IrNi2Cu2 (Imm2)

This crystal was derived from RuNi2Cu2 (Imm2; itself made from Ni by substitution) by replacing Ru by Ir.

Method
We optimised the atoms and lattice with plane-wave r2SCAN in VASP, keeping the symmetry. We then ran SCAN+rVV10 (VASP) on the result. For comparison we relaxed it with PBEsol (VASP) and the machine-learned potential MACE-MPA-0.

Computing times, on virtual CPUs of a shared Intel Xeon server
Method | k-points | One run
r2SCAN (VASP) | 14×14×14 | not given
r2SCAN (GPAW) | 14×14×14 | 58 min on 8 CPUs
PBEsol (VASP) | 14×14×14 | not given
SCAN+rVV10 (VASP) | 14×14×14 | not given
MACE-MPA-0 | n/a | under 1 s on 1 CPU
PBEsol+DMFT (w2dynamics) | 14×14×14 | not given
One run is the wall time to compute the 5-atom cell from scratch, at fixed geometry with those k-points, plus any analysis of its bands, orbitals and charges, which differs between methods. DMFT's k-points and times are for primitive cells, which can have fewer atoms, and one run covers its bands and all the iterations of its loop.

r2SCAN tends to overstate a metal's moments. SCAN+rVV10 is the meta-GGA SCAN with nonlocal correlation for dispersion forces. The density of states is a broadened average over interpolated bands, and can be 20% or more from the value at the Fermi level itself. The spins were started parallel, and another order may lie lower.

Structure
data_IrNi2Cu2
_symmetry_space_group_name_H-M 'Imm2'
_symmetry_Int_Tables_number 44
_cell_length_a 2.595
_cell_length_b 3.594
_cell_length_c 12.686
_cell_angle_alpha 90
_cell_angle_beta 90
_cell_angle_gamma 90
loop_
_atom_site_label
_atom_site_fract_x
_atom_site_fract_y
_atom_site_fract_z
Ni1 0 0 0.9985
Ni2 0 0 0.8017
Cu1 0 0 0.5946
Cu2 0 0 0.4036
Ir1 0 0 0.2016

Properties
Formation energy (eV/atom): r2SCAN gives 0.089, PBEsol gives 0.093, MACE-MPA-0 gives 0.088
Spin moment per atom (μB): r2SCAN gives 0.41, PBEsol gives 0.11, SCAN+rVV10 gives 0.32
Volume per atom (Å³): r2SCAN gives 11.83, PBEsol gives 11.61, MACE-MPA-0 gives 12.15
Bulk modulus (GPa): MACE-MPA-0 gives 182
Density of states at E_F (states/eV per atom): r2SCAN gives 0.82, PBEsol gives 1.33, SCAN+rVV10 gives 0.95

It has no band gap in r2SCAN, and the states at the Fermi level are mainly Ni d and Ir d. Dynamical mean-field theory (PBEsol+DMFT in w2dynamics; U = 8.5 eV and J = 0.93 eV on Ni d) describes the paramagnet at 600 K. Such results depend on U and J. The paramagnet is a Fermi liquid. It has a mass enhancement of 1.5 and no large unscreened d moment.

Stability
At 0 K, MACE-MPA-0 finds no imaginary vibration in a supercell of 80 atoms. In r2SCAN it is unstable against its elements.